Computed properties of TeMoS6 (P4/mmm)

TeMoS6 was built from WMoO6 (P4/mmm; itself made from WO3 by substitution) by replacing W by Te, then replacing O by S.

Method
We optimised the atoms and lattice with plane-wave PBE in VASP, keeping the symmetry. For comparison we relaxed it with the machine-learned potential PET-MAD-S 1.6.

Computing times, on virtual CPUs of a shared server
Method | k-points | One run
PBE (VASP) | 6×6×8 | 3.4 min on 2 CPUs
r2SCAN+rVV10 (VASP) | 6×6×8 | 4.2 min on 4 CPUs
PET-MAD-S 1.6 | n/a | under 1 s on 1 CPU
One run is the wall time to compute the 8-atom cell from scratch, at fixed geometry with those k-points, plus any analysis of its bands, orbitals and charges, which differs between methods.

A machine-learned potential finds that this structure, once disturbed, distorts and gains at least 545 meV per atom. The density of states is a broadened average over interpolated bands, and can be 20% or more from the value at the Fermi level itself. The formation energy's elemental references include the S8 molecule.

Structure
{"space_group": "P4/mmm (No. 123)", "abc_angstrom": [6.995, 6.995, 4.893], "angles": [90, 90, 90], "sites": [["S", "4j", 0.2654, 0.2654, 0], ["S", "1b", 0, 0, 0.5], ["S", "1d", 0.5, 0.5, 0.5], ["Mo", "1c", 0.5, 0.5, 0], ["Te", "1a", 0, 0, 0]]}

Stability
At 0 K, PET-MAD-S 1.6 finds it unstable, with imaginary vibration at the zone centre (down to 198i cm⁻¹). In PBE it is unstable against its elements.

Properties
Formation energy (eV/atom): PBE gives 0.461
Volume per atom (Å³): PBE gives 29.92, PET-MAD-S 1.6 gives 28.93
Density of states at E_F (states/eV per atom): PBE gives 0.65

It has no band gap in PBE, and the states at the Fermi level are mainly S p.